Ti2Cr3Mo (R-3m)

Ti2Cr3Mo was modelled from TiCr2 (Fd-3m) by replacing 25% of the Cr by Mo in an ordered pattern.

Structure relaxed by r2SCAN in our DFT code. Relaxed separately: the hybrid HSE06 (our DFT code), PBEsol (our DFT code) and the machine-learned potential MACE-MPA-0.

Computing times, on virtual CPUs of a shared AMD EPYC server
Method | k-points | One run
r2SCAN (our DFT code) | 10×10×10 | 61 s on 1 CPU
PBEsol (our DFT code) | 10×10×10 | 38 s on 1 CPU
OFR2 (VASP) | 10×10×10 | not given
HSE06 (our DFT code) | 8×8×8 | 50 s on 6 CPUs
HSEsol (our DFT code) | 8×8×8 | 45 s on 6 CPUs
MACE-MPA-0 | n/a | under 1 s on 1 CPU
PBEsol+DMFT (w2dynamics) | 10×10×10 | not given
One run is the wall time to compute the 6-atom cell from scratch, at fixed geometry with those k-points, plus any analysis of its bands, orbitals and charges, which differs between methods. DMFT's k-points and times are for primitive cells, which can have fewer atoms, and one run covers its bands and all the iterations of its loop.

The properties listed below are for a state with no moment on Cr. HSE06 tends to make a metal's bands too wide and its moments too large, so a GGA is often nearer to measurement. The density of states is a broadened average over interpolated bands, and can be 20% or more from the value at the Fermi level itself.

The crystal is trigonal (R-3m). Its primitive cell in POSCAR format:
Ti2Cr3Mo
1.0
0.0518 3.5128 3.5128
3.5128 0.0518 3.5128
3.5128 3.5128 0.0518
Ti Mo Cr
2 1 3
Direct
0.7486 0.7486 0.7486
0.5014 0.5014 0.5014
0.125 0.125 0.125
0.625 0.125 0.125
0.125 0.125 0.625
0.125 0.625 0.125

At 0 K, r2SCAN finds no imaginary vibration at the zone centre. In r2SCAN it is unstable against its elements.

Property | r2SCAN | HSE06 | PBEsol | MACE-MPA-0
Formation energy (eV/atom) | 0.081 | 0.493 | −0.063 | −0.034
Volume per atom (Å³) | 14.13 | 13.88 | 13.85 | 14.35
Bulk modulus (GPa) | n/a | 221 | 211 | 182
Density of states within 0.4 eV of E_F (states/eV per atom) | 0.63 | 0.43 | 0.70 | n/a
Shear modulus (GPa) | n/a | 74 | 73 | 53
Debye temperature from elasticity (K) | n/a | 454 | 453 | 387

It has no band gap in r2SCAN, and the states at the Fermi level are mainly Cr d and Ti d. It has none in HSE06 or HSEsol either. Dynamical mean-field theory (PBEsol+DMFT in w2dynamics; U = 4.5 eV and J = 0.7 eV on Cr d; U = 3.2 eV and J = 0.53 eV on Mo d; U = 3.7 eV and J = 0.57 eV on Ti d) describes the paramagnet at 600 K. Such results depend on U and J. The paramagnet is a Fermi liquid. It has a mass enhancement of 1.2 and no large unscreened d moment.